Relaxed structures: MnNi2

Films of MnNi2 with (001) faces were cut to different thicknesses. Each has the bulk's composition, and bare surfaces. The in-plane lattice was held at the bulk's, and all atoms relaxed.

The (001) surface of MnNi2 (I41/amd), 5.4 Å film, spin-polarized, relaxed in PBEsol:
6
Lattice="3.5022 0 0 0 3.5022 0 0 0 16.5623" pbc="T T F"
Mn 0 1.751 6.496
Ni 1.751 0 6.597
Ni 0 0 8.281
Ni 1.751 1.751 8.281
Ni 1.751 0 9.965
Mn 0 1.751 10.067

The (001) surface of MnNi2 (I41/amd), 10.8 Å film, spin-polarized, relaxed in PBEsol:
12
Lattice="3.5022 0 0 0 3.5022 0 0 0 21.9487" pbc="T T F"
Mn 0 1.751 6.486
Ni 1.751 0 6.62
Ni 0 0 8.293
Ni 1.751 1.751 8.293
Mn 0 1.751 10.009
Ni 1.751 0 10.071
Ni 0 0 11.878
Mn 1.751 1.751 11.94
Ni 1.751 0 13.656
Ni 0 1.751 13.656
Ni 0 0 15.329
Mn 1.751 1.751 15.462

The (001) surface of MnNi2 (I41/amd), 16.2 Å film, spin-polarized, relaxed in PBEsol:
18
Lattice="3.5022 0 0 0 3.5022 0 0 0 27.3351" pbc="T T F"
Mn 0 1.751 6.48
Ni 1.751 0 6.621
Ni 0 0 8.292
Ni 1.751 1.751 8.291
Mn 0 1.751 10.004
Ni 1.751 0 10.077
Ni 0 0 11.892
Mn 1.751 1.751 11.942
Ni 1.751 0 13.664
Ni 0 1.751 13.671
Ni 0 0 15.443
Mn 1.751 1.751 15.393
Mn 1.751 0 17.331
Ni 0 1.751 17.258
Ni 0 0 19.043
Ni 1.751 1.751 19.044
Ni 0 1.751 20.714
Mn 1.751 0 20.855

The (001) surface of MnNi2 (I41/amd), 21.5 Å film, spin-polarized, relaxed in PBEsol:
24
Lattice="3.5022 0 0 0 3.5022 0 0 0 32.7216" pbc="T T F"
Mn 0 1.751 6.484
Ni 1.751 0 6.62
Ni 0 0 8.292
Ni 1.751 1.751 8.292
Mn 0 1.751 10.004
Ni 1.751 0 10.076
Ni 0 0 11.892
Mn 1.751 1.751 11.941
Ni 1.751 0 13.665
Ni 0 1.751 13.672
Ni 0 0 15.449
Mn 1.751 1.751 15.392
Mn 1.751 0 17.33
Ni 0 1.751 17.272
Ni 0 0 19.049
Ni 1.751 1.751 19.056
Mn 1.751 0 20.78
Ni 0 1.751 20.83
Ni 1.751 1.751 22.646
Mn 0 0 22.717
Ni 1.751 0 24.43
Ni 0 1.751 24.429
Ni 1.751 1.751 26.101
Mn 0 0 26.238
